Relaxed structures: ScOF

Biaxial strain was applied to ScOF in the (001) plane. Positive strain is tensile. The atoms and the rest of the lattice relaxed, so that the only stress is the imposed one.

ScOF (P21/c), -1% biaxial strain in the (001) plane, relaxed in r2SCAN (VASP):
{"group": "P2_1/c", "cell": {"a": 5.131, "b": 5.107, "c": 5.28, "beta": 99.26}, "sites": [["F", "4e", 0.0581, 0.6752, 0.3434], ["O", "4e", 0.4533, 0.246, 0.4871], ["Sc", "4e", 0.3077, 0.5279, 0.7136]]}

ScOF (P21/c), -1% biaxial strain in the (001) plane, relaxed in PBEsol (Quantum ESPRESSO):
{"group": "P2_1/c", "cell": {"a": 5.099, "b": 5.073, "c": 5.242, "beta": 99.34}, "sites": [["F", "4e", 0.0576, 0.6749, 0.3428], ["O", "4e", 0.4539, 0.246, 0.4873], ["Sc", "4e", 0.308, 0.5285, 0.7136]]}

ScOF (P21/c), +1% biaxial strain in the (001) plane, relaxed in r2SCAN (VASP):
{"group": "P2_1/c", "cell": {"a": 5.235, "b": 5.211, "c": 5.226, "beta": 100.42}, "sites": [["F", "4e", 0.0573, 0.6709, 0.3393], ["O", "4e", 0.4578, 0.2463, 0.4885], ["Sc", "4e", 0.3081, 0.5269, 0.7107]]}

ScOF (P21/c), +1% biaxial strain in the (001) plane, relaxed in PBEsol (Quantum ESPRESSO):
{"group": "P2_1/c", "cell": {"a": 5.203, "b": 5.176, "c": 5.189, "beta": 100.62}, "sites": [["F", "4e", 0.0567, 0.6706, 0.3394], ["O", "4e", 0.4584, 0.2464, 0.4887], ["Sc", "4e", 0.3084, 0.5275, 0.7104]]}

ScOF (P21/c), +2% biaxial strain in the (001) plane, relaxed in r2SCAN (VASP):
{"group": "P2_1/c", "cell": {"a": 5.287, "b": 5.262, "c": 5.204, "beta": 101.12}, "sites": [["F", "4e", 0.0566, 0.668, 0.3375], ["O", "4e", 0.46, 0.2465, 0.4892], ["Sc", "4e", 0.3085, 0.5263, 0.7088]]}

ScOF (P21/c), +2% biaxial strain in the (001) plane, relaxed in PBEsol (Quantum ESPRESSO):
{"group": "P2_1/c", "cell": {"a": 5.255, "b": 5.227, "c": 5.168, "beta": 101.43}, "sites": [["F", "4e", 0.0558, 0.6673, 0.3375], ["O", "4e", 0.4607, 0.2465, 0.4896], ["Sc", "4e", 0.3089, 0.5267, 0.708]]}

ScOF (P21/c), +2% biaxial strain in the (001) plane, other dimensions held, relaxed in r2SCAN (VASP):
{"group": "P2_1/c", "cell": {"a": 5.287, "b": 5.262, "c": 5.255, "beta": 100.0}, "sites": [["F", "4e", 0.0569, 0.6705, 0.3407], ["O", "4e", 0.4604, 0.2464, 0.4884], ["Sc", "4e", 0.3086, 0.5257, 0.7109]]}

ScOF (P21/c), +2% biaxial strain in the (001) plane, other dimensions held, relaxed in PBEsol (Quantum ESPRESSO):
{"group": "P2_1/c", "cell": {"a": 5.254, "b": 5.227, "c": 5.217, "beta": 100.14}, "sites": [["F", "4e", 0.0562, 0.67, 0.3407], ["O", "4e", 0.4613, 0.2464, 0.4888], ["Sc", "4e", 0.3089, 0.5262, 0.7106]]}
